Relaxed structures: CaCdF4

Films of CaCdF4 with (101) faces were cut to different thicknesses. Each has the bulk's composition, and bare surfaces. Indices refer to the conventional cell of the ordered crystal (P4/mmm). On the cubic axes of the simpler crystal in which Ca and Cd aren't told apart, (101) is of the type {111}. The in-plane lattice was held at the bulk's, and all atoms relaxed.

The (101) surface of CaCdF4 (P4/mmm), 6.4 Å film, relaxed in PBE (Quantum ESPRESSO):
12
Lattice="6.7377 0 0 0 3.8903 0 0 0 17.7692" pbc="T T F"
F 0.037 0 6.493
F 3.324 1.945 6.508
Ca 4.484 0 7.305
Cd 1.122 1.945 7.3
F 2.248 0 8.137
F 5.614 1.945 8.06
F 4.489 0 9.632
F 1.123 1.945 9.709
Ca 2.252 0 10.464
Cd 5.615 1.945 10.469
F 6.699 0 11.276
F 3.412 1.945 11.261

The (101) surface of CaCdF4 (P4/mmm), 9.5 Å film, relaxed in PBE (Quantum ESPRESSO):
18
Lattice="6.7377 0 0 0 3.8903 0 0 0 20.9455" pbc="T T F"
F 0.032 0 6.496
F 3.328 1.945 6.499
Ca 4.481 0 7.304
Cd 1.123 1.945 7.296
F 2.255 0 8.12
F 5.604 1.945 8.067
F 4.502 0 9.653
F 1.107 1.945 9.699
Ca 2.245 0 10.473
Cd 5.614 1.945 10.473
F 3.383 1.945 11.247
F 6.726 0 11.292
F 2.236 0 12.826
F 5.624 1.945 12.879
Ca 0.009 0 13.641
Cd 3.368 1.945 13.65
F 4.458 0 14.449
F 1.162 1.945 14.447

The (101) surface of CaCdF4 (P4/mmm), 12.7 Å film, relaxed in PBE (Quantum ESPRESSO):
24
Lattice="6.7377 0 0 0 3.8903 0 0 0 24.1218" pbc="T T F"
F 0.03 0 6.499
F 3.328 1.945 6.497
Ca 4.479 0 7.304
Cd 1.122 1.945 7.297
F 2.255 0 8.119
F 5.6 1.945 8.069
F 4.497 0 9.656
F 1.111 1.945 9.692
Ca 2.242 0 10.472
Cd 5.614 1.945 10.469
F 6.733 0 11.275
F 3.373 1.945 11.253
F 2.249 0 12.846
F 5.609 1.945 12.868
Ca 0.002 0 13.65
Cd 3.368 1.945 13.652
F 1.134 1.945 14.429
F 4.485 0 14.466
F 6.727 0 16.003
F 3.382 1.945 16.053
Ca 4.503 0 16.818
Cd 1.122 1.945 16.825
F 2.214 0 17.623
F 5.654 1.945 17.624
